Monoclinic MgZnGe2O4 from first principles

MgZnGe2O4 was built from MgCdSn2O4 (Pm; itself made from SnO by substitution) by replacing Sn by Pb, then replacing Pb by Ge, then replacing Cd by Zn.

Method
Structure relaxed by PBE in the program VASP. Also run on that structure: the hybrid PBE0@PBE (GPAW).

Computing times, on virtual CPUs of a shared server
Method | k-points | One run
PBE (VASP) | 7×11×5 | not given
PBE0@PBE (GPAW) | 4×6×3 | 6.1 min on 4 CPUs
One run is the wall time to compute the 8-atom cell from scratch, at fixed geometry with those k-points, plus any analysis of its bands, orbitals and charges, which differs between methods.

The PBE0@PBE k-mesh misses a band edge, which was reached by a step of 0.10 eV along the PBE bands. In PBE, the conduction edge lies off the points of symmetry and was only roughly located, which at times puts the electron mass 10% or more off. In PBE, the valence edge lies off the points of symmetry and was only roughly located, which at times puts the hole mass 10% or more off.

Structure
The crystal is monoclinic, Pm (No. 6), with a = 5.477 Å, b = 3.221 Å, c = 7.646 Å, β = 103.1°. Its sites are O 1b (0.423, 1/2, 0.202), 1a (0.988, 0, 0.896), 1b (0.436, 1/2, 0.790), 1a (0.469, 0, 0.513); Mg 1a (0.643, 0, 0.789); Zn 1b (0.176, 1/2, 0.964); Ge 1a (0.620, 0, 0.298), 1b (0.244, 1/2, 0.548). Mg has 4 O at 1.88 to 2.12 Å; Zn has 4 O at 1.92 to 2.15 Å; Ge has 3 O at 1.91 to 2.08 Å.

Properties
Band gap (eV): PBE gives 2.17, PBE0@PBE gives 3.89
Formation energy (eV/atom): PBE gives −1.527
Volume per atom (Å³): PBE gives 16.42
Harmonic-mean electron mass (m_e): PBE gives 0.925
Harmonic-mean hole mass (m_e): PBE gives 1.59

In PBE the gap is indirect; the valence edge is mainly O p and Ge s. Local-orbital PBE in the program SIESTA has no result, as its relaxation didn't settle in 14 steps. Local-orbital PBE in the program CP2K has no result, as its relaxation didn't settle in 14 steps.